Tetragonal FePtB2 from first principles

FePtB2 was modelled from FeCoB2 (I-4m2; itself made from FeB by substitution) by replacing Co by Pt.

PBEsol: plane-wave DFT (VASP), gave the structure
SCAN: meta-GGA DFT (VASP), at the PBEsol geometry

Computing times, on virtual CPUs of a shared server
Method | k-points | One run
PBEsol (VASP) | 12×12×12 | 3.4 min on 8 CPUs
SCAN (VASP) | 12×12×12 | 28 min on 8 CPUs
One run is the wall time to compute the 8-atom cell from scratch, at fixed geometry with those k-points, plus any analysis of its bands, orbitals and charges, which differs between methods.

The density of states is a broadened average over interpolated bands, and can be 20% or more from the value at the Fermi level itself. Bulk FePtB2 was computed with parallel spins. At its relaxed geometry under PBEsol, one antiparallel start ends within 15 meV per magnetic atom, so the true order is left open.

{"space_group": "I-4m2 (No. 119)", "abc_angstrom": [3.121, 3.121, 15.069], "angles": [90, 90, 90], "sites": [["B", "4e", 0, 0, 0.3536], ["B", "4f", 0, 0.5, 0.0791], ["Fe", "4f", 0.5, 0, 0.0522], ["Pt", "4e", 0, 0, 0.1935]]}

Property | Method and value
Formation energy (eV/atom) | PBEsol gives −0.146
Spin moment per atom (μB) | PBEsol gives 0.19, SCAN gives 0.31
Volume per atom (Å³) | PBEsol gives 9.17
Density of states at E_F (states/eV per atom) | PBEsol gives 0.62, SCAN gives 0.27

It has no band gap in PBEsol, and the states at the Fermi level are mainly Fe d. The machine-learned potential MACE-MPA-0 has no result, as it relaxes the crystal to another structure.